Relaxed structures: Hg3STe2

In Hg3STe2, every Hg atom was replaced by Zn or Cd. Each began in the structure of Hg3STe2, and the atoms and the lattice relaxed within its symmetry.

Hg3STe2 (C2), relaxed in PBEsol:
{"group": "C2", "cell": {"a": 7.58, "b": 4.509, "c": 9.849, "beta": 91.47}, "sites": [["Hg", "2a", 0, 0.6516, 0], ["Hg", "4c", 0.1545, 0.1726, 0.654], ["S", "2b", 0, 0.5053, 0.5], ["Te", "4c", 0.23, 0.249, 0.1746]]}

Zn3STe2 (C222), relaxed in r2SCAN:
{"group": "C222", "cell": {"a": 4.225, "b": 7.014, "c": 9.346}, "sites": [["S", "2d", 0, 0, 0.5], ["Te", "4k", 0.25, 0.25, 0.1788], ["Zn", "2a", 0, 0, 0], ["Zn", "4k", 0.25, 0.25, 0.6452]]}

Cd3STe2 (C2), relaxed in r2SCAN:
{"group": "C2", "cell": {"a": 7.431, "b": 4.513, "c": 10.13, "beta": 90.0}, "sites": [["Cd", "2a", 0, 0.4999, 0], ["Cd", "4c", 0.2499, 0.7501, 0.3531], ["S", "2b", 0, 0.5, 0.5], ["Te", "4c", 0.25, 0.75, 0.8203]]}

Cd3STe2 (started in C2), relaxed in PBEsol (doubtful: it relaxed to a cell whose proportions differ from the given one's by over 8%):
{"group": "C222", "cell": {"a": 4.484, "b": 7.356, "c": 9.948}, "sites": [["Cd", "2b", 0, 0.5, 0], ["Cd", "4k", 0.25, 0.25, 0.3536], ["S", "2c", 0, 0.5, 0.5], ["Te", "4k", 0.25, 0.25, 0.8197]]}

Cd3STe2 (C2), relaxed in HSE06:
{"group": "C2", "cell": {"a": 7.422, "b": 4.525, "c": 10.107, "beta": 90.0}, "sites": [["Cd", "2a", 0, 0.4993, 0], ["Cd", "4c", 0.2497, 0.7503, 0.3526], ["S", "2b", 0, 0.4999, 0.5], ["Te", "4c", 0.2498, 0.7501, 0.8202]]}

Cd3STe2 (C2), held on the lattice of Hg3STe2, relaxed in r2SCAN:
{"group": "C2", "cell": {"a": 7.849, "b": 4.674, "c": 10.093, "beta": 92.21}, "sites": [["Cd", "2a", 0, 0.5019, 0], ["Cd", "4c", 0.2488, 0.7467, 0.354], ["S", "2b", 0, 0.502, 0.5], ["Te", "4c", 0.2479, 0.7513, 0.8209]]}

Cd3STe2 (C2), held on the lattice of Hg3STe2, relaxed in PBEsol:
{"group": "C2", "cell": {"a": 7.579, "b": 4.509, "c": 9.85, "beta": 91.47}, "sites": [["Cd", "2a", 0, 0.4907, 0], ["Cd", "4c", 0.2421, 0.7531, 0.3549], ["S", "2b", 0, 0.4995, 0.5], ["Te", "4c", 0.2448, 0.7518, 0.8204]]}

Cd3STe2 (C2), held on the lattice of Hg3STe2, relaxed in HSE06 (doubtful: this method may have relaxed the cell to another structure than the given one):
{"group": "C2", "cell": {"a": 7.867, "b": 4.82, "c": 10.162, "beta": 93.81}, "sites": [["Cd", "2a", 0, 0.5564, 0], ["Cd", "4c", 0.1935, 0.2125, 0.6534], ["S", "2b", 0, 0.4946, 0.5], ["Te", "4c", 0.2494, 0.262, 0.1746]]}
